Tetragonal V4O5 from first principles

This crystal was derived from Ti4O5 (I4/m) by replacing Ti by V.

The geometry is from r2SCAN (VASP, 520 eV cutoff) under symmetry constraints. Values from PBEsol (VASP) and the machine-learned potential PET-OMat-S follow a separate relaxation.

Computing times, on virtual CPUs of a shared AMD EPYC server
Method | k-points | One run
r2SCAN (VASP) | 9×9×9 | not given
PBEsol (VASP) | 9×9×9 | not given
HSE06 (VASP) | 5×5×5 | not given
PET-OMat-S | n/a | under 1 s on 1 CPU
PBEsol+DMFT (w2dynamics) | 10×10×10 | 8.4 min on 8 CPUs
One run is the wall time to compute the 9-atom cell from scratch, at fixed geometry with those k-points, plus any analysis of its bands, orbitals and charges, which differs between methods. DMFT's k-points and times are for primitive cells, which can have fewer atoms, and one run covers its bands and all the iterations of its loop.

A machine-learned potential finds that this structure, once disturbed, distorts and gains at least 6 meV per atom. r2SCAN tends to overstate a metal's moments. r2SCAN often misses the gap of magnetic compounds like this one. The density of states is a broadened average over interpolated bands, and can be 20% or more from the value at the Fermi level itself. The spins were started parallel, and another order may lie lower.

Method | Formation energy (eV/atom) | Spin moment per atom (μB) | Volume per atom (Å³) | Density of states at E_F (states/eV per atom)
r2SCAN | −2.400 | 1.11 | 10.51 | 0.46
PBEsol | n/a | 0.49 | n/a | 0.77
PET-OMat-S | n/a | n/a | 11.07 | n/a

It has no band gap in r2SCAN, and the states at the Fermi level are mainly V d. Dynamical mean-field theory (PBEsol+DMFT in w2dynamics; U = 5.8 eV and J = 0.64 eV on V d; a static U of 8 eV on O p) describes the paramagnet at 600 K. Such results depend on U and J, and some true Mott insulators stay metals. The paramagnet is a metal whose carriers scatter strongly off the large moments of V, so no mass enhancement is given. It has unscreened d moments of up to 2.2 μB.

At 0 K, PET-OMat-S finds it unstable, with imaginary vibration at the zone centre (down to 185i cm⁻¹).

The crystal is tetragonal (I4/m). Its primitive cell in fractional coordinates:
a, b, c = 5.212, 5.212, 5.212 Å; α, β, γ = 99.04°, 99.04°, 133.28°
O 0 0 0
O 0.172 0.6077 0.7797
O 0.828 0.3923 0.2203
O 0.3923 0.172 0.5643
O 0.6077 0.828 0.4357
V 0.1108 0.2898 0.4005
V 0.8892 0.7102 0.5995
V 0.7102 0.1108 0.821
V 0.2898 0.8892 0.179